KSbS2 (R-3m)

This crystal was built from KBiS2 (R-3m) by replacing Bi by Sb.

How was it computed?
Our DFT code relaxed the cell in PBE, with our DFT code's soft PAW datasets, plane waves to 420 eV, Gaussian smearing of 0.02 eV. That geometry also served for G0W0@PBEsol (VASP). A copy was also relaxed with the machine-learned potential MACE-MPA-0+D3(BJ).

Computing times, on virtual CPUs of a shared Intel Xeon (Granite Rapids) server
Method | k-points | One run
PBE (our DFT code) | 8×8×8 | 20 s on 1 CPU
TPSS (VASP) | 8×8×8 | not given
HSE06@PBE (GPAW) | 4×4×4 | not given
G0W0@PBEsol (VASP) | 4×4×4 | not given
MACE-MPA-0+D3(BJ) | n/a | under 1 s on 1 CPU
One run is the wall time to compute the 4-atom cell from scratch, at fixed geometry with those k-points, plus any analysis of its bands, orbitals and charges, which differs between methods.

A machine-learned potential finds that this structure, once disturbed, distorts and gains at least 13 meV per atom. The G0W0@PBEsol k-mesh misses a band edge, which was reached by a step of 0.12 eV along the PBE bands. The formation energy's elemental references include the S8 molecule.

Where are the atoms?
data_KSbS2
_symmetry_space_group_name_H-M 'R-3m'
_symmetry_Int_Tables_number 166
_cell_length_a 4.072
_cell_length_b 4.072
_cell_length_c 22.268
_cell_angle_alpha 90
_cell_angle_beta 90
_cell_angle_gamma 120
loop_
_atom_site_label
_atom_site_fract_x
_atom_site_fract_y
_atom_site_fract_z
S1 0 0 0.2645
K1 0 0 0.5
Sb1 0 0 0

What does the calculation predict?
Method | Band gap (eV) | Formation energy (eV/atom) | Volume per atom (Å³) | Bulk modulus (GPa)
PBE | 0.96 | −0.699 | 26.65 | 40
G0W0@PBEsol | 1.56 | n/a | n/a | n/a
MACE-MPA-0+D3(BJ) | n/a | −0.824 | 25.81 | 43

In PBE the gap is indirect; the valence edge is mainly S p; the conduction edge is mainly Sb p and S s.

What has been measured?
A sample of this composition has been made, with a cell that fits C2/c (quoted by Huber et al., 2014).

What is known of its stability?
At 0 K, PBE finds no imaginary vibration at the zone centre, though MACE-MPA-0+D3(BJ) finds it unstable, with imaginary vibration in a supercell of 16 atoms (down to 61i cm⁻¹).